Relaxed structures: ScAl2

Hydrostatic pressure was applied to ScAl2. The atoms and the lattice relaxed at each pressure.

ScAl2 (Fd-3m), at 2.5 GPa, relaxed in PBEsol (VASP):
{"group": "Fd-3m", "origin": 2, "cell": {"a": 7.466}, "sites": [["Al", "16c", 0, 0, 0], ["Sc", "8b", 0.125, 0.125, 0.625]]}

ScAl2 (Fd-3m), at 2.5 GPa, relaxed in PBE (Quantum ESPRESSO):
{"group": "Fd-3m", "origin": 2, "cell": {"a": 7.512}, "sites": [["Al", "16c", 0, 0, 0], ["Sc", "8b", 0.125, 0.125, 0.625]]}

ScAl2 (Fd-3m), at 2.5 GPa, relaxed in r2SCAN (GPAW):
{"group": "Fd-3m", "origin": 2, "cell": {"a": 7.496}, "sites": [["Al", "16c", 0, 0, 0], ["Sc", "8b", 0.125, 0.125, 0.625]]}

ScAl2 (Fd-3m), at 5 GPa, relaxed in PBEsol (VASP):
{"group": "Fd-3m", "origin": 2, "cell": {"a": 7.408}, "sites": [["Al", "16c", 0, 0, 0], ["Sc", "8b", 0.125, 0.125, 0.625]]}

ScAl2 (Fd-3m), at 5 GPa, relaxed in PBE (Quantum ESPRESSO):
{"group": "Fd-3m", "origin": 2, "cell": {"a": 7.451}, "sites": [["Al", "16c", 0, 0, 0], ["Sc", "8b", 0.125, 0.125, 0.625]]}

ScAl2 (Fd-3m), at 10 GPa, relaxed in PBEsol (VASP):
{"group": "Fd-3m", "origin": 2, "cell": {"a": 7.307}, "sites": [["Al", "16c", 0, 0, 0], ["Sc", "8b", 0.125, 0.125, 0.625]]}

ScAl2 (Fd-3m), at 10 GPa, relaxed in PBE (Quantum ESPRESSO):
{"group": "Fd-3m", "origin": 2, "cell": {"a": 7.345}, "sites": [["Al", "16c", 0, 0, 0], ["Sc", "8b", 0.125, 0.125, 0.625]]}

ScAl2 (Fd-3m), at 10 GPa, relaxed in r2SCAN (GPAW):
{"group": "Fd-3m", "origin": 2, "cell": {"a": 7.339}, "sites": [["Al", "16c", 0, 0, 0], ["Sc", "8b", 0.125, 0.125, 0.625]]}
